Relaxed structures: AuIn4

Biaxial strain was applied to AuIn4 in the (010) plane. Positive strain is tensile. The atoms and the rest of the lattice relaxed, so that the only stress is the imposed one.

AuIn4 (Ccce), relaxed in vdW-DF2 (SIESTA):
{"group": "Ccce", "origin": 2, "cell": {"a": 7.058, "b": 12.671, "c": 7.036}, "sites": [["Au", "4b", 0, 0.25, 0.75], ["In", "16i", 0.1638, 0.1202, 0.0835]]}

AuIn4 (Ccce), -2% biaxial strain in the (010) plane, relaxed in r2SCAN (VASP):
{"group": "Ccce", "origin": 2, "cell": {"a": 6.301, "b": 12.403, "c": 6.298}, "sites": [["Au", "4b", 0, 0.25, 0.75], ["In", "16i", 0.1797, 0.1154, 0.0707]]}

AuIn4 (Ccce), -2% biaxial strain in the (010) plane, relaxed in PBEsol (GPAW):
{"group": "Ccce", "origin": 2, "cell": {"a": 6.288, "b": 12.106, "c": 6.232}, "sites": [["Au", "4b", 0, 0.25, 0.75], ["In", "16i", 0.1751, 0.1155, 0.0742]]}

AuIn4 (Ccce), -2% biaxial strain in the (010) plane, relaxed in vdW-DF2 (SIESTA):
{"group": "Ccce", "origin": 2, "cell": {"a": 6.912, "b": 12.911, "c": 6.902}, "sites": [["Au", "4b", 0, 0.25, 0.75], ["In", "16i", 0.1667, 0.1188, 0.0817]]}

AuIn4 (Ccce), -1% biaxial strain in the (010) plane, relaxed in r2SCAN (VASP):
{"group": "Ccce", "origin": 2, "cell": {"a": 6.366, "b": 12.223, "c": 6.363}, "sites": [["Au", "4b", 0, 0.25, 0.75], ["In", "16i", 0.1777, 0.1167, 0.0724]]}

AuIn4 (Ccce), -1% biaxial strain in the (010) plane, relaxed in PBEsol (GPAW):
{"group": "Ccce", "origin": 2, "cell": {"a": 6.352, "b": 11.907, "c": 6.296}, "sites": [["Au", "4b", 0, 0.25, 0.75], ["In", "16i", 0.1721, 0.1167, 0.0768]]}

AuIn4 (Ccce), -1% biaxial strain in the (010) plane, relaxed in vdW-DF2 (SIESTA):
{"group": "Ccce", "origin": 2, "cell": {"a": 6.983, "b": 12.778, "c": 6.973}, "sites": [["Au", "4b", 0, 0.25, 0.75], ["In", "16i", 0.1653, 0.1195, 0.0828]]}

AuIn4 (Ccce), +1% biaxial strain in the (010) plane, relaxed in r2SCAN (VASP):
{"group": "Ccce", "origin": 2, "cell": {"a": 6.494, "b": 11.913, "c": 6.491}, "sites": [["Au", "4b", 0, 0.25, 0.75], ["In", "16i", 0.1728, 0.1186, 0.0773]]}

AuIn4 (Ccce), +1% biaxial strain in the (010) plane, relaxed in PBEsol (GPAW):
{"group": "Ccce", "origin": 2, "cell": {"a": 6.48, "b": 11.637, "c": 6.423}, "sites": [["Au", "4b", 0, 0.25, 0.75], ["In", "16i", 0.1689, 0.1185, 0.0799]]}

AuIn4 (Ccce), +1% biaxial strain in the (010) plane, relaxed in vdW-DF2 (SIESTA):
{"group": "Ccce", "origin": 2, "cell": {"a": 7.124, "b": 12.539, "c": 7.113}, "sites": [["Au", "4b", 0, 0.25, 0.75], ["In", "16i", 0.1628, 0.1209, 0.0846]]}

AuIn4 (Ccce), +2% biaxial strain in the (010) plane, relaxed in r2SCAN (VASP):
{"group": "Ccce", "origin": 2, "cell": {"a": 6.558, "b": 11.773, "c": 6.556}, "sites": [["Au", "4b", 0, 0.25, 0.75], ["In", "16i", 0.1709, 0.1195, 0.0793]]}

AuIn4 (Ccce), +2% biaxial strain in the (010) plane, relaxed in PBEsol (GPAW):
{"group": "Ccce", "origin": 2, "cell": {"a": 6.544, "b": 11.464, "c": 6.486}, "sites": [["Au", "4b", 0, 0.25, 0.75], ["In", "16i", 0.1663, 0.1195, 0.0822]]}

AuIn4 (Ccce), +2% biaxial strain in the (010) plane, relaxed in vdW-DF2 (SIESTA):
{"group": "Ccce", "origin": 2, "cell": {"a": 7.195, "b": 12.422, "c": 7.184}, "sites": [["Au", "4b", 0, 0.25, 0.75], ["In", "16i", 0.1618, 0.1216, 0.0857]]}

AuIn4 (Ccce), +2% biaxial strain in the (010) plane, other dimensions held, relaxed in r2SCAN (VASP):
{"group": "Ccce", "origin": 2, "cell": {"a": 6.558, "b": 12.068, "c": 6.556}, "sites": [["Au", "4b", 0, 0.25, 0.75], ["In", "16i", 0.1743, 0.1193, 0.0766]]}

AuIn4 (Ccce), +2% biaxial strain in the (010) plane, other dimensions held, relaxed in PBEsol (GPAW):
{"group": "Ccce", "origin": 2, "cell": {"a": 6.544, "b": 11.762, "c": 6.486}, "sites": [["Au", "4b", 0, 0.25, 0.75], ["In", "16i", 0.1702, 0.1192, 0.0793]]}

AuIn4 (Ccce), +2% biaxial strain in the (010) plane, other dimensions held, relaxed in vdW-DF2 (SIESTA):
{"group": "Ccce", "origin": 2, "cell": {"a": 7.195, "b": 12.667, "c": 7.184}, "sites": [["Au", "4b", 0, 0.25, 0.75], ["In", "16i", 0.1635, 0.1216, 0.0846]]}
